Relaxed structures: Ge2HfTiO6

One point defect at a time was put into Ge2HfTiO6: O vacancy (site 1 of 2); Ge vacancy (site 1 of 2); Ge vacancy (site 2 of 2). The perfect cell has 40 atoms. Its lattice was held, and the atoms relaxed.

Ge2HfTiO6 (R3m), relaxed in r2SCAN:
{"group": "R3m", "cell": {"a": 5.633, "c": 14.319}, "sites": [["Ge", "3a", 0, 0, 0.1901], ["Ge", "3a", 0, 0, 0.6841], ["Hf", "3a", 0, 0, 0.9874], ["O", "9b", 0.0193, 0.5096, 0.7673], ["O", "9b", 0.0326, 0.5163, 0.2604], ["Ti", "3a", 0, 0, 0.4873]]}

Ge2HfTiO6 (R3m), relaxed in PBEsol:
{"group": "R3m", "cell": {"a": 5.615, "c": 14.244}, "sites": [["Ge", "3a", 0, 0, 0.1921], ["Ge", "3a", 0, 0, 0.6861], ["Hf", "3a", 0, 0, 0.9879], ["O", "9b", 0.0184, 0.5092, 0.7666], ["O", "9b", 0.0321, 0.516, 0.2596], ["Ti", "3a", 0, 0, 0.4876]]}

A neutral O vacancy (site 1 of 2) in Ge2HfTiO6 (R3m), 40-atom cell, relaxed in r2SCAN:
39
Lattice="-5.6331 3.2522 -4.773 5.6331 3.2522 -4.773 0 -6.5045 -4.773" pbc="T T T"
Ti -2.833 -1.538 -11.764
Ti -0.084 3.223 -11.763
Ti 2.826 -1.631 -11.726
O -2.814 -0.093 -10.746
O -1.327 2.483 -10.746
O 4.031 -2.327 -10.626
Ge 0.116 -0.066 -9.795
Hf 5.52 -3.187 -9.505
Hf -2.595 1.498 -9.463
O 0.181 -1.528 -8.472
O 1.415 0.608 -8.472
O -1.196 0.692 -8.355
O -5.279 -1.653 -8.254
O -1.208 5.399 -8.254
Ge 2.128 -1.229 -7.787
Ge -3.365 -1.779 -7.742
Ge -0.141 3.806 -7.743
Ti -0.087 0.05 -6.891
O -3.047 -3.101 -6.303
O 1.163 4.189 -6.303
O -4.042 -0.728 -6.198
O -1.39 3.865 -6.198
O -1.025 -1.088 -5.805
O 0.43 1.431 -5.804
Ge -0.039 -2.898 -5.225
Ge 2.487 1.483 -5.226
Ge -2.801 1.617 -5.024
Hf -2.765 -1.55 -4.685
Hf -0.041 3.17 -4.685
O 1.196 -2.235 -3.904
O 2.531 0.082 -3.905
O -4.1 2.366 -3.919
O -1.311 -2.728 -3.769
O 1.707 2.5 -3.769
O -2.813 0.147 -3.678
O -1.534 2.364 -3.679
Ge 0.451 -0.26 -3.01
O 0.035 -1.515 -1.543
O 1.33 0.727 -1.543

A neutral Ge vacancy (site 1 of 2) in Ge2HfTiO6 (R3m), 40-atom cell, relaxed in r2SCAN:
{"group": "R3m", "cell": {"a": 11.266, "c": 14.319}, "sites": [["Ge", "3a", 0, 0, 0.6804], ["Ge", "9b", 0.0066, 0.5033, 0.6771], ["Ge", "9b", 0.1701, 0.3402, 0.526], ["Hf", "3a", 0, 0, 0.0067], ["Hf", "9b", 0.0024, 0.5012, 0.9902], ["O", "9b", 0.0873, 0.1746, 0.4338], ["O", "9b", 0.0891, 0.1781, 0.9303], ["O", "9b", 0.1511, 0.0755, 0.5962], ["O", "9b", 0.1775, 0.0888, 0.0882], ["O", "18c", 0.0904, 0.4111, 0.4351], ["O", "18c", 0.091, 0.4065, 0.929], ["Ti", "3a", 0, 0, 0.4857], ["Ti", "9b", 0.1681, 0.3362, 0.8179]]}

A neutral Ge vacancy (site 1 of 2) in Ge2HfTiO6 (R3m), 40-atom cell, relaxed in PBEsol:
{"group": "R3m", "cell": {"a": 11.231, "c": 14.244}, "sites": [["Ge", "3a", 0, 0, 0.6825], ["Ge", "9b", 0.0083, 0.5041, 0.6789], ["Ge", "9b", 0.1705, 0.3409, 0.5282], ["Hf", "3a", 0, 0, 0.0062], ["Hf", "9b", 0.0027, 0.5013, 0.9907], ["O", "9b", 0.0873, 0.1746, 0.4338], ["O", "9b", 0.0886, 0.1773, 0.9282], ["O", "9b", 0.1513, 0.0757, 0.5957], ["O", "9b", 0.1774, 0.0887, 0.0874], ["O", "18c", 0.09, 0.4054, 0.9285], ["O", "18c", 0.0904, 0.4118, 0.4345], ["Ti", "3a", 0, 0, 0.4864], ["Ti", "9b", 0.1678, 0.3356, 0.8184]]}

A neutral Ge vacancy (site 2 of 2) in Ge2HfTiO6 (R3m), 40-atom cell, relaxed in r2SCAN:
39
Lattice="-5.6331 3.2522 -4.773 5.6331 3.2522 -4.773 0 -6.5045 -4.773" pbc="T T T"
Hf -0.004 -0.031 -14.203
Ti -2.753 -1.661 -11.834
Ti 2.745 -1.661 -11.834
Ti -0.004 3.259 -11.789
Hf -2.738 1.637 -9.355
Hf 2.731 1.637 -9.355
Hf -0.004 -3.077 -9.322
O -1.578 -3.949 -8.479
O 1.571 -3.949 -8.479
O -0.004 -1.268 -8.519
O -1.229 1.431 -8.075
O 1.222 1.431 -8.075
Ge -2.913 -1.722 -7.487
Ge 2.906 -1.722 -7.487
Ge -0.004 2.533 -7.23
Ti -0.004 -0.223 -7.015
O -1.257 3.767 -6.441
O 1.25 3.767 -6.441
O -1.527 -0.969 -6.26
O 1.52 -0.969 -6.26
O -2.997 -3.224 -6.192
O 2.99 -3.224 -6.192
O -4.169 -0.854 -6.208
O 4.162 -0.854 -6.208
O -0.004 1.483 -5.785
Ge -2.713 1.686 -5.096
Ge 2.706 1.686 -5.096
Ge -0.004 -3.269 -5.048
O -2.639 0.223 -3.857
O 2.631 0.223 -3.857
O -1.31 -2.54 -3.783
O 1.303 -2.54 -3.783
O -4.107 2.306 -3.796
O 4.1 2.306 -3.796
O -0.004 -4.746 -3.75
Ge -0.004 0.048 -2.789
O -0.004 -1.519 -1.51
O -1.367 0.791 -1.493
O 1.36 0.791 -1.493

A neutral Ge vacancy (site 2 of 2) in Ge2HfTiO6 (R3m), 40-atom cell, relaxed in PBEsol:
39
Lattice="-5.6153 3.242 -4.748 5.6153 3.242 -4.748 0 -6.484 -4.748" pbc="T T T"
Hf -0.004 -0.037 -14.138
Ti -2.751 -1.651 -11.777
Ti 2.744 -1.651 -11.777
Ti -0.004 3.246 -11.735
O -2.63 0.02 -10.89
O 2.622 0.02 -10.89
Hf -0.004 -3.05 -9.269
Hf -2.732 1.631 -9.318
Hf 2.725 1.631 -9.318
O -0.004 -1.239 -8.493
O -1.572 -3.91 -8.409
O 1.564 -3.91 -8.409
O -1.233 1.414 -8.024
O 1.226 1.414 -8.024
Ge -2.917 -1.735 -7.479
Ge 2.909 -1.735 -7.479
Ge -0.004 2.526 -7.189
Ti -0.004 -0.218 -6.978
O -1.262 3.752 -6.393
O 1.254 3.752 -6.393
O -1.514 -0.974 -6.225
O 1.507 -0.974 -6.225
O -4.155 -0.839 -6.166
O 4.148 -0.839 -6.166
O -0.004 1.472 -5.727
Ge -0.004 -3.268 -5.054
Ge -2.686 1.685 -5.1
Ge 2.678 1.685 -5.1
O -1.31 -2.54 -3.763
O 1.303 -2.54 -3.763
O -2.599 0.22 -3.83
O 2.592 0.22 -3.83
O -4.09 2.299 -3.771
O 4.082 2.299 -3.771
O -0.004 -4.743 -3.713
Ge -0.004 0.047 -2.808
O -0.004 -1.514 -1.505
O -1.367 0.796 -1.47
O 1.359 0.796 -1.47
